Relaxed structures: Ag5Cu3

Films of Ag5Cu3 with (11-20) faces were cut to different thicknesses. Each has the bulk's composition, and bare surfaces. Indices refer to the conventional cell of the ordered crystal (R3m). On the cubic axes of the simpler crystal in which Cu and Ag aren't told apart, (11-20) is of the type {110}. The in-plane lattice was held at the bulk's, and all atoms relaxed.

Ag5Cu3 (R3m), relaxed in PBEsol:
{"group": "R3m", "cell": {"a": 2.785, "c": 52.941}, "sites": [["Ag", "3a", 0, 0, 0.2475], ["Ag", "3a", 0, 0, 0.49], ["Ag", "3a", 0, 0, 0.6262], ["Ag", "3a", 0, 0, 0.7425], ["Ag", "3a", 0, 0, 0.8688], ["Cu", "3a", 0, 0, 0], ["Cu", "3a", 0, 0, 0.1162], ["Cu", "3a", 0, 0, 0.3687]]}

The (11-20) surface of Ag5Cu3 (R3m), 4.2 Å film, relaxed in r2SCAN:
24
Lattice="17.8882 -0.0001 0 -0.4421 4.8508 0 0 0 15.7855" pbc="T T F"
Ag 9.436 0.16 6.488
Ag 4.538 1.171 6.467
Ag 6.721 3.114 6.474
Ag 13.451 3.71 6.496
Ag 1.85 4.108 6.478
Cu 15.957 0.622 6.734
Cu 11.421 1.946 6.727
Cu -0.177 2.342 6.736
Ag 6.969 0.681 7.893
Ag 13.682 1.281 7.893
Ag 2.12 1.68 7.893
Ag 9.139 2.591 7.893
Cu 15.676 3.095 7.893
Ag 4.296 3.603 7.893
Cu 11.209 4.351 7.893
Cu -0.339 4.737 7.893
Cu -0.177 2.342 9.049
Cu 15.957 0.622 9.051
Cu 11.421 1.946 9.058
Ag 9.436 0.16 9.298
Ag 4.538 1.171 9.318
Ag 6.721 3.114 9.312
Ag 13.451 3.71 9.29
Ag 1.85 4.108 9.307

The (11-20) surface of Ag5Cu3 (R3m), 4.2 Å film, relaxed in PBEsol:
24
Lattice="17.7205 0.0002 0 -0.4379 4.8044 0 0 0 15.7855" pbc="T T F"
Ag 9.332 0.147 6.502
Ag 4.503 1.164 6.486
Ag 6.659 3.078 6.487
Ag 13.315 3.673 6.509
Ag 1.852 4.081 6.496
Cu 15.8 0.618 6.733
Cu 11.303 1.92 6.726
Cu -0.16 2.328 6.736
Ag 6.901 0.668 7.893
Ag 13.545 1.267 7.893
Ag 2.114 1.677 7.893
Ag 9.045 2.556 7.893
Cu 15.525 3.062 7.893
Ag 4.267 3.572 7.893
Cu 11.093 4.306 7.893
Cu -0.325 4.703 7.893
Cu -0.16 2.328 9.05
Cu 15.8 0.618 9.052
Cu 11.303 1.92 9.059
Ag 9.332 0.147 9.284
Ag 4.503 1.164 9.3
Ag 6.659 3.078 9.299
Ag 13.315 3.673 9.276
Ag 1.852 4.081 9.29

The (11-20) surface of Ag5Cu3 (R3m), 5.6 Å film, relaxed in r2SCAN:
32
Lattice="17.8882 -0.0001 0 -0.4421 4.8508 0 0 0 17.1783" pbc="T T F"
Ag 4.55 1.137 6.414
Ag 6.733 3.129 6.415
Ag 9.416 0.234 6.47
Ag 13.433 3.744 6.513
Ag 1.863 4.033 6.471
Cu 15.949 0.607 6.904
Cu 11.386 2.011 6.898
Cu -0.136 2.277 6.895
Ag 6.944 0.697 7.784
Ag 13.655 1.314 7.827
Ag 2.176 1.605 7.808
Ag 9.102 2.667 7.819
Cu 15.691 3.066 7.844
Ag 4.335 3.569 7.782
Cu 11.166 4.419 7.825
Cu -0.315 4.685 7.858
Cu 15.912 0.64 9.334
Cu -0.094 2.26 9.32
Ag 9.323 0.242 9.36
Ag 4.556 1.144 9.396
Cu 11.387 1.994 9.353
Ag 6.723 3.123 9.395
Ag 13.433 3.739 9.351
Ag 1.955 4.031 9.37
Cu 15.728 3.032 10.274
Cu 11.165 4.436 10.28
Cu -0.357 4.702 10.283
Ag 13.654 1.319 10.665
Ag 2.084 1.608 10.707
Ag 9.195 2.66 10.708
Ag 6.954 0.704 10.763
Ag 4.329 3.562 10.765

The (11-20) surface of Ag5Cu3 (R3m), 5.6 Å film, relaxed in PBEsol:
32
Lattice="17.7205 0.0002 0 -0.4379 4.8044 0 0 0 17.1783" pbc="T T F"
Ag 4.511 1.136 6.445
Ag 6.67 3.092 6.446
Ag 9.313 0.212 6.495
Ag 13.303 3.701 6.533
Ag 1.862 4.017 6.495
Cu 15.795 0.604 6.896
Cu 11.276 1.976 6.884
Cu -0.127 2.271 6.886
Ag 6.878 0.684 7.802
Ag 13.522 1.295 7.841
Ag 2.161 1.612 7.824
Ag 9.016 2.621 7.834
Ag 4.298 3.543 7.801
Cu 11.056 4.365 7.839
Cu 15.539 3.037 7.856
Cu -0.304 4.656 7.87
Ag 9.235 0.219 9.344
Cu 15.758 0.635 9.322
Cu 11.275 1.962 9.339
Cu -0.085 2.254 9.309
Ag 13.303 3.697 9.338
Ag 4.517 1.141 9.378
Ag 6.659 3.087 9.376
Ag 1.942 4.014 9.354
Cu 15.576 3.006 10.283
Cu 11.057 4.378 10.294
Cu -0.346 4.673 10.292
Ag 13.521 1.299 10.646
Ag 6.889 0.69 10.732
Ag 2.081 1.615 10.683
Ag 9.094 2.614 10.684
Ag 4.292 3.538 10.734

The (11-20) surface of Ag5Cu3 (R3m), 7.0 Å film, relaxed in r2SCAN:
40
Lattice="17.8882 -0.0001 0 -0.4421 4.8508 0 0 0 18.571" pbc="T T F"
Ag 9.484 0.189 6.441
Ag 4.539 1.147 6.374
Ag 6.737 3.114 6.369
Ag 1.797 4.08 6.444
Ag 13.443 3.734 6.499
Cu 15.974 0.579 6.896
Cu 11.41 2 6.872
Cu -0.191 2.319 6.898
Ag 6.973 0.682 7.757
Ag 13.676 1.303 7.837
Ag 2.143 1.647 7.803
Ag 9.113 2.626 7.807
Ag 4.312 3.581 7.753
Cu 11.182 4.395 7.941
Cu 15.68 3.076 7.991
Cu -0.324 4.716 7.989
Ag 9.376 0.2 9.286
Cu 15.95 0.624 9.286
Ag 4.571 1.15 9.286
Cu 11.381 1.982 9.286
Cu -0.13 2.313 9.286
Ag 6.7 3.118 9.286
Ag 13.411 3.734 9.286
Ag 1.938 4.065 9.286
Cu 15.68 3.076 10.58
Cu 11.182 4.395 10.63
Cu -0.324 4.716 10.582
Ag 13.676 1.303 10.734
Ag 6.973 0.682 10.814
Ag 2.143 1.647 10.768
Ag 9.113 2.626 10.764
Ag 4.312 3.581 10.818
Cu 15.974 0.579 11.675
Cu 11.41 2 11.7
Cu -0.191 2.319 11.673
Ag 9.484 0.189 12.13
Ag 13.443 3.734 12.072
Ag 1.797 4.08 12.128
Ag 4.539 1.147 12.197
Ag 6.737 3.114 12.202

The (11-20) surface of Ag5Cu3 (R3m), 7.0 Å film, relaxed in PBEsol:
40
Lattice="17.7205 0.0002 0 -0.4379 4.8044 0 0 0 18.571" pbc="T T F"
Ag 4.501 1.145 6.415
Ag 6.674 3.078 6.411
Ag 9.373 0.17 6.472
Ag 13.314 3.692 6.524
Ag 1.802 4.061 6.474
Cu 15.818 0.58 6.895
Cu 11.298 1.964 6.866
Cu -0.177 2.312 6.898
Ag 6.904 0.669 7.786
Ag 2.131 1.651 7.824
Ag 9.027 2.582 7.828
Ag 4.277 3.556 7.781
Ag 13.541 1.285 7.855
Cu 11.072 4.341 7.945
Cu 15.529 3.046 7.996
Cu -0.315 4.686 7.995
Ag 9.284 0.179 9.286
Cu 15.792 0.622 9.286
Ag 4.529 1.148 9.286
Cu 11.272 1.947 9.286
Cu -0.119 2.3 9.286
Ag 6.641 3.081 9.286
Ag 13.28 3.692 9.286
Ag 1.925 4.046 9.286
Cu 15.529 3.046 10.575
Cu 11.072 4.341 10.626
Cu -0.315 4.686 10.576
Ag 13.541 1.285 10.716
Ag 2.131 1.651 10.747
Ag 9.027 2.582 10.743
Ag 6.904 0.669 10.785
Ag 4.277 3.556 10.79
Cu 15.818 0.58 11.676
Cu 11.298 1.964 11.705
Cu -0.177 2.312 11.673
Ag 13.314 3.692 12.047
Ag 9.373 0.17 12.1
Ag 1.802 4.061 12.097
Ag 4.501 1.145 12.156
Ag 6.674 3.078 12.16
